Crystal record: H2Sb2TiO6 (P-3m1)

H2Sb2TiO6 was derived from H2Sb2ZrO6 (P-3m1; itself made from H2P2ZrO6 by substitution) by replacing Zr by Ti.

Structure relaxed by PBE+D3(BJ) in the program GPAW. Also run on that structure: MS2 (VASP). Relaxed separately: the machine-learned potential MACE-MPA-0+D3(BJ).

Computing times, on virtual CPUs of a shared server
Method | k-points | One run
PBE+D3(BJ) (GPAW) | 5×5×5 | 3 min on 2 CPUs
MS2 (VASP) | 5×5×5 | not given
MACE-MPA-0+D3(BJ) | n/a | under 1 s on 1 CPU
One run is the wall time to compute the 11-atom cell from scratch, at fixed geometry with those k-points, plus any analysis of its bands, orbitals and charges, which differs between methods.

A machine-learned potential finds that this structure, once disturbed, distorts and gains at least 332 meV per atom.

Property | Method and value
Band gap (eV) | PBE+D3(BJ) gives 2.36, MS2 gives 2.67
Formation energy (eV/atom) | PBE+D3(BJ) gives −1.214, MACE-MPA-0+D3(BJ) gives −1.314
Volume per atom (Å³) | PBE+D3(BJ) gives 14.47, MACE-MPA-0+D3(BJ) gives 15.44
Harmonic-mean electron mass (m_e) | PBE+D3(BJ) gives 0.558
Harmonic-mean hole mass (m_e) | PBE+D3(BJ) gives 2.44

In PBE+D3(BJ) the gap is indirect; the valence edge is mainly O p.

At 0 K, MACE-MPA-0+D3(BJ) finds it unstable, with imaginary vibration at the zone centre (down to 123i cm⁻¹).

{"space_group": "P-3m1 (No. 164)", "abc_angstrom": [5.815, 5.815, 5.437], "angles": [90, 90, 120], "sites": [["H", "2d", 0.6667, 0.3333, 0.3773], ["O", "6i", 0.1561, 0.3122, 0.2121], ["Ti", "1a", 0, 0, 0], ["Sb", "2d", 0.3333, 0.6667, 0.3105]]}

Ti has 6 O at 1.95 Å; Sb has 1 H at 1.70 and 3 O at 1.86 Å.